Relaxed structures from a DFT study of interstitial C in GeO2 (P3121)

They can include metastable forms and reference structures, such as a clean host or a free molecule. Learned potentials proposed many of the starting structures, and made any amorphous part.

A periodic cell (CGe54O108, charge +4), relaxed in r2SCAN:
163
Lattice="7.4813 -4.3193 -11.3487 0 8.6387 -11.3487 7.4813 4.3193 11.3487" pbc="T T T"
O 8.047 2.542 -17.351
Ge 6.357 2.322 -16.886
O 5.76 3.908 -16.43
O 8.573 5.487 -15.747
O 3.716 5.669 -15.632
O 6.253 1.292 -15.435
Ge 7.17 -0.151 -15.097
Ge 9.635 4.184 -15.137
Ge 4.686 4.304 -15.082
O 11.094 7.12 -14.724
O 8.647 2.794 -14.625
O 6.137 7.32 -14.612
O 10.561 4.581 -13.697
O 5.613 4.727 -13.634
O 8.293 0.135 -13.526
Ge 11.283 6.136 -13.256
Ge 6.284 6.279 -13.171
Ge 8.842 1.93 -13.11
O 7.814 -2.603 -12.837
O 5.498 1.723 -12.7
O 7.956 6.018 -12.723
O 2.987 6.267 -12.703
Ge 8.595 -1.206 -12.188
O 10.499 6.885 -11.867
O 7.945 2.659 -11.805
O 5.497 7.139 -11.827
Ge 13.741 6.664 -11.382
Ge 11.355 2.368 -11.28
Ge 6.243 2.519 -11.319
Ge 8.836 6.686 -11.334
Ge 3.835 6.931 -11.343
O 13.083 8.243 -10.957
O 3.253 8.707 -10.977
O 5.648 4.106 -10.855
O 8.247 8.282 -10.886
O 8.369 -0.192 -10.819
O 10.635 3.906 -10.848
O 11.197 1.307 -9.882
O 6.139 1.428 -9.918
O 8.648 5.646 -9.92
O 13.625 5.692 -9.909
O 3.657 5.955 -9.897
Ge 7.227 0.134 -9.478
Ge 12.153 8.6 -9.506
Ge 7.264 8.674 -9.471
Ge 9.694 4.327 -9.407
Ge 4.657 4.537 -9.446
O 6.292 -1.317 -9.101
O 3.637 3.179 -8.976
O 6.199 7.37 -8.962
O 8.633 3.023 -8.858
O 11.172 7.29 -8.901
O 1.024 7.457 -8.691
Ge 1.606 9.062 -8.454
O 13.348 8.984 -8.225
O 8.243 0.359 -8.069
O 3.309 0.473 -8.125
O 8.282 9.02 -8.073
O 10.764 4.661 -8.045
O 5.693 4.788 -8.047
O 3.248 9.096 -7.906
Ge 6.31 -2.373 -7.711
Ge 3.871 2.057 -7.63
Ge 6.407 6.324 -7.558
Ge 8.9 1.909 -7.522
Ge 11.393 6.214 -7.513
Ge 1.321 6.184 -7.445
O 8.14 -2.733 -7.31
O 5.533 1.741 -7.075
O 10.57 1.66 -7.063
O 3.031 6.011 -7.082
O 8.063 6.02 -7.065
O 13.057 5.96 -6.965
O 5.653 -1.789 -6.206
O 10.55 -1.614 -6.181
O 3.091 2.688 -6.172
O 5.553 6.994 -6.156
O 13.063 2.542 -6.12
O 10.577 6.908 -6.114
O 8.068 2.406 -6.026
Ge 3.938 -2.001 -5.734
Ge 8.935 -2.021 -5.684
Ge 1.43 2.377 -5.685
Ge 6.359 2.431 -5.702
Ge 3.887 6.712 -5.702
Ge 8.893 6.694 -5.655
Ge 11.38 2.333 -5.64
O 8.097 -0.521 -5.307
O 3.278 -0.418 -5.348
O 5.858 4.007 -5.163
O 3.172 8.242 -5.197
O 8.267 8.265 -5.17
O 0.804 3.921 -5.067
O 10.756 3.9 -5.147
O 11.122 1.217 -4.286
O 1.312 1.322 -4.277
O 8.667 5.619 -4.273
O 3.695 5.67 -4.277
O 6.08 1.268 -4.2
O 6.261 9.98 -4.225
Ge 12.12 -0.167 -3.856
Ge 2.295 -0.089 -3.917
Ge 7.283 -0.116 -3.796
Ge 9.714 4.3 -3.776
Ge 4.812 4.422 -3.794
Ge 7.273 8.617 -3.758
O 13.513 2.926 -3.307
O 3.886 2.972 -3.334
O 8.657 2.965 -3.306
O 6.193 7.321 -3.266
O 11.126 7.289 -3.277
O 8.656 11.685 -3.288
Ge 4.726 1.522 -2.832
O 3.542 0.254 -2.682
O 8.342 0.324 -2.488
O 13.085 0.202 -2.407
O 5.778 4.71 -2.363
O 10.704 4.661 -2.356
O 8.3 9.011 -2.366
Ge 13.568 1.802 -1.935
Ge 8.897 1.911 -1.918
Ge 11.298 6.24 -1.863
Ge 6.391 6.283 -1.853
Ge 8.782 10.623 -1.88
O 5.708 1.489 -1.414
O 10.549 1.658 -1.387
O 8.056 6.043 -1.37
O 5.472 10.203 -1.41
O 2.988 5.865 -1.259
O 2.656 2.061 -0.479
O 8.085 2.608 -0.511
O 12.952 2.61 -0.503
O 5.517 6.958 -0.474
O 10.525 6.979 -0.458
O 7.929 11.309 -0.504
Ge 6.412 2.371 -0.041
Ge 11.279 2.405 0.042
Ge 8.85 6.763 0.031
C 2.494 1.084 0.37
O 5.63 3.893 0.363
O 10.681 3.989 0.482
O 8.178 8.326 0.488
O 1.532 1.242 1.255
O 6.204 1.358 1.385
O 8.64 5.711 1.435
O 11.154 1.359 1.46
Ge 4.799 4.306 1.873
Ge 9.697 4.388 1.897
Ge 7.162 8.649 1.894
O 3.778 2.953 2.387
O 8.7 3.035 2.411
O 6.138 7.319 2.411
O 5.848 4.645 3.245
O 8.215 8.991 3.283
Ge 8.944 1.931 3.762
Ge 4.04 2.006 3.842
Ge 6.389 6.238 3.785
O 10.639 1.644 4.192
O 5.671 1.653 4.313
O 8.075 6.042 4.266
O 8.176 2.602 5.216
Ge 6.509 2.362 5.714
O 5.728 3.888 6.13

A periodic cell (CGe24O48, charge +4), relaxed in r2SCAN:
73
Lattice="-4.9875 -8.6387 0 -9.9751 0 0 0 0 -11.3487" pbc="T T T"
Ge -1.369 -1.643 -11.282
Ge -6.157 -2.076 -11.161
O -4.184 -4.721 -10.988
O -9.022 -4.423 -10.948
O -6.863 -0.507 -10.893
O -2.141 -0.119 -10.898
Ge -9.844 -6.082 -10.823
O -11.524 -2.89 -10.023
O -13.637 -7.204 -9.945
O -6.173 -3.114 -9.767
O -9.276 -7.209 -9.596
Ge -5.107 -4.5 -9.48
Ge -12.74 -8.629 -9.447
Ge -8.029 -8.468 -9.412
O -10.998 -5.46 -9.061
O -6.158 -5.794 -8.974
O -3.94 -1.308 -9.005
O -8.795 -1.257 -8.842
Ge -10.847 -3.683 -8.652
O -11.594 -8.242 -8.163
O -3.962 -4.073 -8.187
O -6.897 -8.288 -8.075
O -9.251 -3.779 -7.967
Ge -10.899 -6.722 -7.661
Ge -3.645 -2.419 -7.683
Ge -6.113 -6.809 -7.528
Ge -8.449 -2.281 -7.444
O -1.825 -2.719 -7.302
O -6.777 -2.589 -7.052
O -4.456 -7.194 -7.008
O -9.338 -6.968 -6.927
O -11.885 -6.001 -6.357
O -6.845 -5.995 -6.142
O -4.253 -1.838 -6.146
O -9.353 -1.672 -6.049
Ge -13.517 -6.321 -5.796
Ge -11.051 -1.956 -5.741
Ge -8.498 -6.205 -5.57
Ge -5.945 -1.921 -5.645
O -1.841 -0.426 -5.397
O -4.113 -4.742 -5.312
O -6.66 -0.359 -5.215
O -9.144 -4.631 -5.106
O -11.393 -3.059 -4.417
O -13.704 -7.38 -4.192
O -6.137 -2.949 -4.222
O -8.587 -7.217 -4.117
Ge -5.071 -4.303 -3.898
Ge -10.302 -4.311 -3.821
Ge -2.612 -0.013 -3.848
Ge -7.52 -0.079 -3.718
O -5.992 -5.714 -3.357
O -11.212 -5.759 -3.344
O -3.76 -1.202 -3.282
O -8.572 -1.365 -3.15
Ge -5.103 -7.105 -2.816
O -6.219 -8.443 -2.715
O -4.021 -3.982 -2.523
O -11.43 -8.364 -2.378
O -9.565 -3.838 -2.284
Ge -10.807 -6.782 -1.98
Ge -3.639 -2.368 -1.968
Ge -8.976 -2.296 -1.728
O -13.906 -7.068 -1.52
O -2.005 -2.45 -1.355
O -9.318 -6.79 -1.049
O -7.549 -3.062 -0.73
O -4.723 -1.776 -0.709
O -11.592 -6.097 -0.368
O -7.04 -5.275 -0.386
O -9.664 -1.361 -0.421
C -7.836 -4.405 -0.219
Ge -13.406 -6.245 -0.046

A periodic cell (CGe54O108, charge +4), relaxed in r2SCAN:
163
Lattice="7.4813 -4.3193 -11.3487 0 8.6387 -11.3487 7.4813 4.3193 11.3487" pbc="T T T"
O 8.117 2.516 -17.43
Ge 6.402 2.362 -16.946
O 5.821 3.946 -16.446
O 8.628 5.631 -15.647
O 6.223 1.316 -15.529
Ge 9.72 4.332 -15.267
Ge 7.253 -0.092 -15.212
Ge 4.634 4.322 -15.203
O 8.829 2.895 -14.736
O 11.142 7.291 -14.675
O 6.225 7.219 -14.568
O 8.544 0.211 -14.009
O 10.788 4.61 -13.902
O 5.438 4.711 -13.669
Ge 11.301 6.192 -13.318
Ge 5.96 6.286 -13.129
O 2.925 6.114 -12.739
O 5.567 1.753 -12.626
O 7.403 5.53 -12.107
O 10.205 6.821 -12.077
O 7.919 3.318 -11.78
O 5.268 7.116 -11.759
C 7.106 4.175 -11.629
Ge 8.705 -1.779 -11.325
Ge 13.77 6.717 -11.339
Ge 3.578 6.882 -11.303
Ge 8.774 6.552 -11.164
O 5.905 4.116 -11.066
Ge 5.151 2.409 -11.016
O 7.957 -0.222 -10.936
O 10.768 3.907 -10.945
O 8.014 8.088 -10.887
O 13.118 8.271 -10.855
O 2.977 8.449 -10.841
O 11.197 1.358 -9.994
O 8.489 -2.778 -9.869
O 13.701 5.621 -9.95
O 3.365 5.748 -9.946
O 5.793 1.399 -9.761
O 8.797 5.541 -9.757
Ge 6.99 0.074 -9.491
Ge 9.891 4.176 -9.424
Ge 7.139 8.632 -9.434
Ge 12.148 8.635 -9.421
Ge 2.033 8.841 -9.395
O 3.857 3.127 -9.06
O 6.003 -1.29 -8.975
O 8.752 2.926 -8.972
O 11.196 7.215 -8.983
O 1.043 7.451 -8.909
O 6.118 7.327 -8.823
Ge 3.994 4.868 -8.605
O 8.03 0.39 -8.102
O 10.941 4.562 -8.065
O 3.146 9.047 -8.051
O 8.267 8.968 -8.128
O 5.614 4.804 -7.973
O 13.151 9.03 -8.027
Ge 3.916 1.919 -7.652
Ge 6.287 -2.338 -7.577
Ge 8.821 1.866 -7.565
Ge 11.455 6.178 -7.575
Ge 1.246 6.29 -7.625
Ge 6.461 6.279 -7.457
O 3.069 5.865 -7.198
O 7.967 -2.595 -7.099
O 10.478 1.54 -7.072
O 13.143 6.038 -7.061
O 5.528 1.668 -7.039
O 8.101 5.929 -7.018
O 3.002 2.808 -6.423
O 8.019 2.615 -6.168
O 13.008 2.587 -6.227
O 10.624 6.86 -6.167
O 5.509 -1.683 -6.128
O 10.482 -1.719 -6.132
O 5.561 6.83 -6.016
Ge 1.381 2.41 -5.809
Ge 3.814 -1.886 -5.706
Ge 8.789 -1.91 -5.7
Ge 11.344 2.302 -5.73
Ge 3.878 6.623 -5.68
Ge 6.366 2.345 -5.649
Ge 8.963 6.644 -5.633
O 0.641 3.956 -5.381
O 3.153 8.161 -5.368
O 10.688 3.873 -5.258
O 8.143 -0.365 -5.167
O 3.211 -0.319 -5.183
O 5.661 3.921 -5.193
O 8.265 8.207 -5.225
O 11.18 1.33 -4.265
O 1.294 1.498 -4.305
O 6.136 9.895 -4.316
O 11.077 9.96 -4.336
O 6.141 1.333 -4.216
O 3.615 5.567 -4.181
O 8.728 5.592 -4.237
Ge 12.201 -0.02 -3.795
Ge 2.188 0.071 -3.795
Ge 9.713 4.19 -3.829
Ge 7.24 8.613 -3.843
Ge 7.177 -0.013 -3.737
Ge 4.879 4.233 -3.663
O 11.113 7.255 -3.368
O 8.642 2.914 -3.281
O 13.652 2.999 -3.265
O 6.259 7.248 -3.299
O 3.671 3.085 -3.162
Ge 2.213 5.825 -2.785
O 13.221 0.324 -2.393
O 3.159 0.405 -2.355
O 10.787 4.561 -2.445
O 5.975 4.668 -2.377
O 8.219 9.042 -2.439
O 8.165 0.299 -2.322
Ge 11.486 6.109 -2.106
Ge 8.741 10.647 -1.956
Ge 8.83 1.865 -1.868
Ge 13.807 1.899 -1.883
Ge 6.575 6.261 -1.879
Ge 3.75 1.957 -1.778
O 3.313 5.852 -1.46
O 10.502 1.619 -1.399
O 0.52 1.736 -1.381
O 5.435 1.688 -1.358
O 8.284 6.08 -1.419
O 5.426 10.278 -1.329
O 8.005 2.558 -0.468
O 12.973 2.587 -0.488
O 5.713 6.919 -0.481
O 7.939 11.297 -0.527
O 2.919 2.737 -0.429
O 10.835 6.8 -0.417
Ge 4.015 6.686 -0.055
Ge 11.31 2.32 0.002
Ge 6.322 2.367 0.008
Ge 9.023 6.723 0.043
O 5.706 3.941 0.475
O 10.693 3.912 0.467
O 8.386 8.297 0.456
O 6.106 1.307 1.409
O 11.062 1.285 1.414
O 8.803 5.708 1.442
Ge 7.266 8.597 1.806
Ge 4.69 4.304 1.874
Ge 9.702 4.254 1.886
O 6.256 7.271 2.33
O 3.612 3.014 2.389
O 8.592 3.008 2.395
O 10.772 4.684 3.229
O 8.372 8.998 3.154
O 5.715 4.647 3.264
Ge 6.369 6.201 3.74
Ge 8.826 1.909 3.765
Ge 3.829 1.963 3.791
O 10.517 1.747 4.219
O 8.039 5.91 4.222
O 5.497 1.665 4.26
O 8.016 2.544 5.192
Ge 6.331 2.357 5.658
O 5.715 3.928 6.145
O 8.574 3.088 8.007

A periodic cell (CGe24O48, charge +4), relaxed in r2SCAN:
73
Lattice="-4.9875 -8.6387 0 -9.9751 0 0 0 0 -11.3487" pbc="T T T"
Ge -13.557 -6.213 -11.343
Ge -8.746 -6.122 -11.277
O -6.61 -0.426 -10.976
O -6.132 -8.588 -10.932
O -9.428 -4.543 -10.914
O -4.282 -4.753 -10.806
O -13.921 -7.765 -10.334
O -9.145 -7.228 -9.956
O -6.221 -2.913 -9.953
O -11.272 -2.722 -9.921
Ge -7.621 -0.295 -9.557
Ge -10.367 -4.178 -9.461
Ge -5.279 -4.272 -9.392
O -11.487 -5.492 -9.023
O -8.693 -1.535 -9.001
O -6.331 -5.582 -8.911
O -4.083 -1.122 -8.651
Ge -8.543 -8.102 -8.588
O -11.802 -8.194 -8.201
O -9.316 -4.035 -8.056
O -4.149 -3.935 -8.094
O -6.894 -8.119 -8.026
Ge -11.245 -6.61 -7.688
Ge -6.106 -6.622 -7.504
Ge -8.606 -2.517 -7.514
Ge -3.626 -2.384 -7.468
O -9.478 -7.04 -7.26
O -4.422 -6.908 -7.112
O -1.925 -2.565 -7.094
O -6.94 -2.796 -6.98
O -11.899 -6.086 -6.155
O -9.394 -1.707 -6.165
O -6.989 -5.996 -6.109
O -4.423 -1.908 -5.957
Ge -8.664 -6.313 -5.723
Ge -3.617 -6.256 -5.678
Ge -1.103 -1.907 -5.675
Ge -6.13 -2.018 -5.629
O -9.419 -4.777 -5.395
O -4.309 -4.703 -5.196
O -6.685 -0.406 -5.238
O -1.766 -0.344 -5.19
O -8.927 -7.402 -4.368
O -11.237 -2.947 -4.254
O -13.758 -7.285 -4.247
O -6.349 -3.087 -4.09
Ge -10.227 -4.329 -3.88
Ge -12.667 -8.596 -3.849
Ge -2.859 -0.064 -3.84
Ge -5.087 -4.396 -3.662
O -11.305 -5.564 -3.261
O -8.577 -1.393 -3.332
O -3.817 -1.439 -3.299
O -6.171 -5.675 -3.143
Ge -7.735 -2.807 -2.761
O -8.905 -4.097 -2.699
O -11.669 -8.27 -2.431
O -6.946 -8.294 -2.356
O -3.997 -4.045 -2.33
Ge -11.039 -6.709 -1.959
Ge -3.414 -2.421 -1.894
Ge -6.412 -6.747 -1.792
O -9.392 -6.858 -1.398
O -6.68 -2.889 -1.391
O -1.702 -2.482 -1.431
O -4.748 -7.302 -1.007
O -11.949 -6.074 -0.546
O -7.043 -5.946 -0.373
O -4.204 -1.79 -0.444
O -9.355 -0.966 -0.42
Ge -5.911 -1.988 -0.077
C -14.829 -8.41 -0.002
Ge -10.99 -1.765 0

A periodic cell (CGe24O48), relaxed in r2SCAN:
73
Lattice="-4.9875 -8.6387 0 -9.9751 0 0 0 0 -11.3487" pbc="T T T"
Ge -13.428 -6.33 -11.329
O -4.213 -4.79 -10.89
O -9.133 -4.755 -10.83
C -6.868 -0.474 -10.808
O -1.618 -0.442 -10.814
O -8.778 -7.453 -10.028
O -6.252 -3.154 -9.967
O -11.275 -3.114 -10.005
O -13.78 -7.235 -9.822
Ge -5.215 -4.491 -9.476
Ge -10.231 -4.429 -9.491
Ge -2.726 -0.105 -9.478
Ge -7.967 -0.054 -9.232
O -11.242 -5.811 -9.064
O -6.313 -5.763 -8.959
O -3.792 -1.437 -9.03
O -9.066 -1.329 -8.734
O -4.213 -4.077 -8.074
O -6.805 -8.356 -8.015
O -9.318 -4.06 -8.025
O -11.779 -8.347 -7.948
Ge -11.116 -6.76 -7.569
Ge -3.64 -2.478 -7.608
Ge -6.142 -6.797 -7.542
Ge -8.724 -2.51 -7.454
O -4.469 -7.057 -7.051
O -9.448 -6.977 -7.056
O -7.015 -2.729 -7.091
O -1.968 -2.634 -7.079
O -6.943 -6.056 -6.155
O -11.96 -5.976 -6.236
O -4.496 -1.773 -6.235
O -9.469 -1.832 -6.01
Ge -3.635 -6.272 -5.702
Ge -8.624 -6.244 -5.674
Ge -6.159 -2.016 -5.719
Ge -1.213 -1.931 -5.646
O -6.834 -0.453 -5.285
O -4.29 -4.706 -5.248
O -9.209 -4.638 -5.239
O -1.79 -0.336 -5.191
O -13.763 -7.304 -4.277
O -6.294 -3.027 -4.273
O -8.792 -7.265 -4.242
O -11.364 -2.993 -4.247
Ge -7.742 -8.589 -3.755
Ge -10.225 -4.272 -3.833
Ge -5.216 -4.336 -3.788
Ge -7.724 -0.007 -3.831
O -11.206 -5.658 -3.42
O -3.761 -1.318 -3.29
O -6.197 -5.682 -3.231
O -8.752 -1.288 -3.199
O -11.536 -8.234 -2.603
O -4.112 -3.982 -2.459
O -6.7 -8.281 -2.366
O -9.202 -3.959 -2.427
Ge -11.053 -6.657 -1.973
Ge -8.504 -2.443 -1.892
Ge -3.474 -2.428 -1.946
Ge -5.987 -6.757 -1.844
O -6.819 -2.759 -1.468
O -1.782 -2.584 -1.479
O -9.394 -6.926 -1.433
O -4.34 -7.098 -1.326
O -11.926 -5.738 -0.718
O -6.851 -6.087 -0.455
O -4.296 -1.845 -0.492
O -9.271 -1.821 -0.409
O -11.837 -8.138 -0.173
Ge -8.537 -6.321 -0.019
Ge -5.974 -2.133 -0.032
Ge -10.988 -2.005 -0.001

A periodic cell (CGe24O48, charge +4), relaxed in HSE06:
73
Lattice="-4.9875 -8.6387 0 -9.9751 0 0 0 0 -11.3487" pbc="T T T"
Ge -6.109 -1.966 -11.33
Ge -3.682 -6.278 -11.176
O -1.828 -0.126 -11.022
O -9.878 -5.148 -10.939
O -6.765 -0.414 -10.891
O -4.334 -4.738 -10.787
C -11.082 -5.409 -10.643
O -8.733 -7.24 -9.89
O -6.324 -2.995 -9.927
O -11.281 -2.407 -9.907
O -13.723 -7.368 -9.84
Ge -7.706 -8.601 -9.514
O -11.576 -5.048 -9.493
Ge -7.699 -0.077 -9.478
Ge -5.346 -4.331 -9.424
O -3.786 -1.254 -9.031
O -6.339 -5.631 -8.857
O -8.703 -1.362 -8.898
Ge -10.934 -3.536 -8.706
O -11.523 -8.386 -8.21
O -6.697 -8.322 -8.126
O -4.228 -3.915 -8.128
O -9.406 -3.851 -8
Ge -3.695 -2.339 -7.712
Ge -6.138 -6.777 -7.563
Ge -8.524 -2.393 -7.528
O -1.915 -2.737 -7.281
O -4.506 -6.964 -7.018
O -6.92 -2.765 -7.008
Ge -11.224 -7.611 -6.737
O -9.538 -7.265 -6.677
O -12.03 -6.195 -6.177
O -9.435 -1.68 -6.205
O -4.387 -1.719 -6.248
O -6.976 -6.245 -6.113
Ge -3.737 -6.229 -5.653
Ge -11.06 -1.981 -5.726
Ge -6.008 -2.049 -5.724
Ge -8.595 -6.301 -5.587
O -6.707 -0.343 -5.482
O -4.276 -4.665 -5.17
O -1.861 -0.506 -5.237
O -9.082 -4.714 -5.137
O -11.281 -3.118 -4.445
O -13.756 -7.331 -4.288
O -6.15 -2.864 -4.224
O -8.761 -7.359 -4.046
Ge -12.705 -8.631 -3.913
Ge -10.132 -4.26 -3.806
Ge -5.183 -4.251 -3.727
Ge -2.578 -0.107 -3.695
O -8.632 -1.341 -3.393
O -10.96 -5.725 -3.332
O -6.208 -5.566 -3.249
O -3.711 -1.277 -3.16
O -11.368 -8.409 -2.836
Ge -10.185 -7.165 -2.804
O -6.506 -8.192 -2.457
O -4.14 -3.922 -2.385
O -9.253 -3.814 -2.39
Ge -6.04 -6.604 -1.862
Ge -8.539 -2.3 -1.917
Ge -3.592 -2.39 -1.8
O -6.933 -2.617 -1.374
O -9.346 -7.375 -1.338
O -4.411 -6.867 -1.279
O -1.917 -2.549 -1.347
O -7.084 -5.905 -0.608
O -9.399 -1.537 -0.596
O -4.446 -1.772 -0.429
Ge -8.621 -6.459 -0.066
O -11.845 -6.007 -0.124
Ge -1.082 -1.636 -0.131

A periodic cell (CGe24O48, charge +3, net moment 1 μB), relaxed in HSE06:
73
Lattice="-4.9875 -8.6387 0 -9.9751 0 0 0 0 -11.3487" pbc="T T T"
O -9.829 -5.233 -11.251
Ge -11.033 -1.881 -11.321
Ge -6.059 -1.946 -11.326
Ge -13.57 -6.276 -11.223
C -10.991 -5.624 -10.872
O -6.737 -0.416 -10.851
O -1.72 -0.32 -10.897
O -4.188 -4.729 -10.748
O -8.664 -7.277 -9.96
O -6.269 -3.023 -9.97
O -13.706 -7.376 -9.901
O -11.321 -2.828 -9.896
O -11.352 -5.577 -9.669
Ge -7.736 -0.103 -9.471
Ge -2.696 -0.005 -9.487
Ge -5.249 -4.309 -9.42
O -3.804 -1.241 -8.979
O -6.264 -5.614 -8.898
O -8.793 -1.363 -8.944
Ge -11.097 -3.973 -8.603
O -11.606 -8.431 -8.159
O -6.727 -8.273 -8.082
O -9.42 -3.94 -8.053
O -4.222 -3.859 -8.068
Ge -6.158 -6.723 -7.567
Ge -8.682 -2.435 -7.585
Ge -3.692 -2.275 -7.606
O -7.049 -2.744 -7.052
O -2.018 -2.51 -7.066
O -4.542 -6.921 -6.974
Ge -11.285 -7.619 -6.712
O -9.598 -7.26 -6.682
O -12.055 -6.176 -6.16
O -7.043 -6.137 -6.167
O -9.471 -1.678 -6.205
O -4.558 -1.632 -6.24
Ge -6.166 -2.032 -5.762
Ge -1.131 -1.861 -5.672
Ge -8.656 -6.259 -5.628
Ge -3.758 -6.173 -5.628
O -6.813 -0.312 -5.449
O -9.185 -4.683 -5.196
O -4.284 -4.597 -5.163
O -1.807 -0.34 -5.157
O -11.247 -2.965 -4.325
O -6.252 -2.85 -4.251
O -13.78 -7.249 -4.241
O -8.779 -7.29 -4.061
Ge -12.737 -8.557 -3.858
Ge -10.133 -4.184 -3.806
Ge -5.22 -4.176 -3.737
Ge -2.582 -0.008 -3.646
O -10.963 -5.643 -3.292
O -6.198 -5.529 -3.263
O -8.674 -1.234 -3.28
O -3.668 -1.237 -3.146
O -11.367 -8.329 -2.828
Ge -10.179 -7.088 -2.796
O -9.114 -3.816 -2.463
O -6.5 -8.139 -2.405
O -4.187 -3.848 -2.391
Ge -5.976 -6.56 -1.88
Ge -8.516 -2.295 -1.878
Ge -3.543 -2.354 -1.792
O -9.211 -7.417 -1.426
O -6.875 -2.545 -1.398
O -4.347 -6.82 -1.333
O -1.889 -2.602 -1.331
O -6.977 -5.899 -0.582
O -9.383 -1.701 -0.49
O -11.822 -6.05 -0.409
O -4.397 -1.732 -0.419
Ge -8.528 -6.487 -0.124

A periodic cell (CGe24O48, charge +2), relaxed in HSE06:
73
Lattice="-4.9875 -8.6387 0 -9.9751 0 0 0 0 -11.3487" pbc="T T T"
Ge -8.618 -6.467 -11.313
O -6.795 -0.22 -10.958
O -3.895 -4.453 -10.947
O -1.682 -0.488 -10.785
O -9.115 -4.911 -10.737
O -6.1 -2.753 -10.113
O -8.817 -7.603 -9.98
O -13.746 -7.144 -9.988
O -11.145 -3.072 -10.026
Ge -4.747 -3.709 -9.67
Ge -12.774 -8.533 -9.551
Ge -10.158 -4.372 -9.457
Ge -2.794 -0.261 -9.486
C -6.177 -5.271 -9.223
O -8.771 -1.244 -9.057
O -3.681 -1.743 -9.047
O -11.266 -5.587 -8.922
O -6.973 -5.892 -8.752
O -11.788 -8.215 -8.154
O -9.165 -3.863 -8.112
O -6.953 -8.628 -7.959
O -4.285 -3.976 -8.018
Ge -8.58 -2.29 -7.677
Ge -11.23 -6.682 -7.577
Ge -3.598 -2.482 -7.41
O -6.952 -2.504 -7.118
O -9.62 -6.926 -6.975
O -1.981 -2.761 -6.893
O -4.687 -7.235 -6.84
Ge -6.326 -7.716 -6.644
O -12.169 -6.006 -6.282
O -9.473 -1.623 -6.31
O -4.48 -1.626 -6.208
O -7.114 -6.3 -6.056
Ge -11.005 -2.034 -5.651
Ge -6.148 -1.863 -5.711
Ge -8.801 -6.27 -5.606
Ge -3.761 -6.317 -5.639
O -1.664 -0.323 -5.274
O -4.426 -4.772 -5.211
O -6.76 -0.321 -5.204
O -9.283 -4.682 -5.136
O -6.285 -2.929 -4.345
O -8.876 -7.374 -4.246
O -13.763 -7.29 -4.199
O -11.144 -2.891 -4.175
Ge -12.711 -8.611 -3.789
Ge -5.303 -4.251 -3.791
Ge -7.706 -8.531 -3.742
Ge -10.195 -4.285 -3.696
O -3.554 -1.342 -3.388
O -11.205 -5.619 -3.267
O -8.735 -1.309 -3.338
O -6.353 -5.484 -3.151
O -6.577 -8.149 -2.502
O -4.226 -3.84 -2.484
O -11.693 -8.24 -2.426
O -9.171 -3.909 -2.355
Ge -3.547 -2.344 -1.952
Ge -11.046 -6.713 -1.917
Ge -8.566 -2.335 -1.942
Ge -6.07 -6.601 -1.846
O -6.908 -2.513 -1.465
O -9.404 -7.01 -1.412
O -4.407 -6.705 -1.378
O -1.936 -2.621 -1.384
O -4.422 -1.549 -0.651
O -9.4 -1.679 -0.563
O -11.816 -6.02 -0.52
O -6.938 -6.223 -0.381
Ge -6.094 -1.694 -0.179
Ge -13.466 -6.118 -0.026
Ge -11.015 -1.996 -0.03

A periodic cell (CGe24O48, charge +1, net moment 1 μB), relaxed in HSE06:
73
Lattice="-4.9875 -8.6387 0 -9.9751 0 0 0 0 -11.3487" pbc="T T T"
O -9.284 -4.753 -10.854
O -4.111 -4.708 -10.931
O -1.71 -0.41 -10.862
O -6.738 -0.35 -10.875
O -8.771 -7.389 -10.021
O -11.296 -3.018 -10.016
O -6.087 -2.9 -10.013
O -13.701 -7.273 -9.949
Ge -4.955 -4.118 -9.569
Ge -12.677 -8.605 -9.462
Ge -10.258 -4.299 -9.476
Ge -2.743 -0.041 -9.521
O -7.422 -5.303 -8.997
O -11.25 -5.619 -8.942
O -8.718 -1.264 -8.949
O -3.727 -1.34 -8.943
C -6.307 -5.449 -8.776
O -6.697 -8.297 -8.139
O -11.658 -8.227 -8.102
O -4.08 -3.905 -8.099
O -9.323 -3.825 -8.086
Ge -11.06 -6.684 -7.581
Ge -8.607 -2.33 -7.577
Ge -3.54 -2.34 -7.523
Ge -6.037 -6.955 -7.315
O -9.407 -6.891 -7.073
O -6.965 -2.647 -7.083
O -1.91 -2.559 -7.012
O -4.376 -7.084 -6.939
O -11.895 -6.042 -6.189
O -9.405 -1.662 -6.178
O -4.465 -1.733 -6.198
O -6.929 -6.157 -6.077
Ge -6.113 -1.994 -5.704
Ge -13.496 -6.306 -5.596
Ge -8.624 -6.296 -5.638
Ge -11.03 -1.926 -5.632
O -4.244 -4.792 -5.165
O -6.731 -0.457 -5.184
O -1.684 -0.37 -5.155
O -9.176 -4.733 -5.145
O -8.789 -7.383 -4.298
O -6.245 -3.062 -4.337
O -11.187 -3.006 -4.283
O -13.648 -7.342 -4.218
Ge -7.7 -8.636 -3.783
Ge -10.18 -4.327 -3.776
Ge -5.221 -4.348 -3.783
Ge -7.674 -0.065 -3.776
O -11.214 -5.644 -3.307
O -8.727 -1.34 -3.259
O -3.705 -1.343 -3.333
O -6.253 -5.623 -3.217
O -11.635 -8.295 -2.429
O -6.737 -8.224 -2.396
O -9.194 -3.945 -2.394
O -4.214 -3.917 -2.431
Ge -11.054 -6.729 -1.954
Ge -6.118 -6.695 -1.853
Ge -8.588 -2.401 -1.885
Ge -3.584 -2.376 -1.943
O -9.409 -6.93 -1.438
O -6.939 -2.612 -1.374
O -1.951 -2.612 -1.411
O -4.474 -6.957 -1.35
O -11.896 -6.09 -0.568
O -4.431 -1.66 -0.589
O -6.96 -6.067 -0.452
O -9.434 -1.747 -0.511
Ge -6.075 -1.853 -0.074
Ge -13.523 -6.306 -0.042
Ge -8.642 -6.282 -0.026
Ge -11.088 -1.959 -0.037
